Crystal record: K4LiF5 (R-3m)

K4LiF5 was built from Na4LiF5 (R-3m; itself made from NaF by substitution) by replacing Na by K.

PBEsol: plane-wave DFT (VASP), gave the structure
SevenNet-0: machine-learned potential, relaxed for itself

Computing times, on virtual CPUs of a shared server
Method | k-points | One run
PBEsol (VASP) | 8×8×8 | 4.4 min on 4 CPUs
SevenNet-0 | n/a | under 1 s on 1 CPU
One run is the wall time to compute the 10-atom cell from scratch, at fixed geometry with those k-points, plus any analysis of its bands, orbitals and charges, which differs between methods.

A machine-learned potential finds that this structure, once disturbed, distorts and gains at least 52 meV per atom.

data_K4LiF5
_symmetry_space_group_name_H-M 'R-3m'
_symmetry_Int_Tables_number 166
_cell_length_a 3.57
_cell_length_b 3.57
_cell_length_c 44.667
_cell_angle_alpha 90
_cell_angle_beta 90
_cell_angle_gamma 120
loop_
_atom_site_label
_atom_site_fract_x
_atom_site_fract_y
_atom_site_fract_z
Li1 0 0 0.5
F1 0 0 0.4051
F2 0 0 0
F3 0 0 0.1901
K1 0 0 0.1076
K2 0 0 0.2975

K has 6 F at 2.60 to 2.61 Å; Li has 6 F at 2.31 Å.

At 0 K, SevenNet-0 finds it unstable against strain.

Method | Band gap (eV) | Formation energy (eV/atom) | Volume per atom (Å³) | Harmonic-mean electron mass (m_e)
PBEsol | 6.12 | −2.690 | 16.44 | 0.558
SevenNet-0 | n/a | −2.669 | 17.32 | n/a

In PBEsol the gap is nearly direct; the valence edge is mainly F p; the conduction edge is mainly K s and F s.